Crystal record: V2CrCu (P4/mmm)

V2CrCu was derived from V2CrMn (P4/mmm) by replacing Mn by Cu.

Method
We optimised the atoms and lattice with plane-wave r2SCAN in our DFT code, keeping the symmetry. For comparison we relaxed it with the hybrid HSE06 (our DFT code) and PBEsol (our DFT code).

Computing times, on virtual CPUs of a shared AMD EPYC server
Method | k-points | One run
r2SCAN (our DFT code) | 10×10×14 | 35 s on 1 CPU
PBEsol (our DFT code) | 10×10×14 | 28 s on 1 CPU
rSCAN (VASP) | 10×10×14 | not given
MS-B86bl (VASP) | 10×10×14 | not given
HSE06 (our DFT code) | 8×8×11 | 25 s on 4 CPUs
HISS (our DFT code) | 8×8×11 | 29 s on 4 CPUs
RPA@r2SCAN (VASP) | n/a | not given
One run is the wall time to compute the 4-atom cell from scratch, at fixed geometry with those k-points, plus any analysis of its bands, orbitals and charges, which differs between methods. The RPA's time for a cell covers about twenty starts of its program, on the primitive cell and several k-meshes, which count as one run.

A machine-learned potential finds that this structure, once disturbed, distorts and gains at least 6 meV per atom. The properties listed below are for a state with no moment on Cr. HSE06 tends to make a metal's bands too wide and its moments too large, so a GGA is often nearer to measurement. The density of states is a broadened average over interpolated bands, and can be 20% or more from the value at the Fermi level itself.

Structure
data_V2CrCu
_symmetry_space_group_name_H-M 'P4/mmm'
_symmetry_Int_Tables_number 123
_cell_length_a 4.054
_cell_length_b 4.054
_cell_length_c 2.999
_cell_angle_alpha 90
_cell_angle_beta 90
_cell_angle_gamma 90
loop_
_atom_site_label
_atom_site_fract_x
_atom_site_fract_y
_atom_site_fract_z
V1 0 0.5 0.5
Cr1 0 0 0
Cu1 0.5 0.5 0

Properties
Property | Method and value
Formation energy (eV/atom) | r2SCAN gives 0.153, HSE06 gives 0.365, PBEsol gives 0.101
Volume per atom (Å³) | r2SCAN gives 12.32, HSE06 gives 12.22, PBEsol gives 12.11
Bulk modulus (GPa) | r2SCAN gives 212, HSE06 gives 217, PBEsol gives 215
Density of states at E_F (states/eV per atom) | r2SCAN gives 0.95, HSE06 gives 0.62, PBEsol gives 1.01

It has no band gap in r2SCAN, and the states at the Fermi level are mainly V d. It has none in HSE06 or HISS either.

Stability
At 0 K, PBEsol finds no imaginary vibration at the zone centre, though the machine-learned potential PET-OMat-S finds it unstable, with imaginary vibration in a supercell of 64 atoms (down to 95i cm⁻¹). In r2SCAN it is unstable against its elements. The RPA's numerical error is about 5 meV per atom in a crystal with a clear gap and 15 in one without, or at times three times that, so it doesn't resolve smaller differences. Its formation energies count from magnetic elements whose own energies can be 0.1 to 0.2 eV per atom off. In RPA@r2SCAN (VASP), at the r2SCAN geometry, this crystal's formation energy from the elements is 0.095 eV/atom.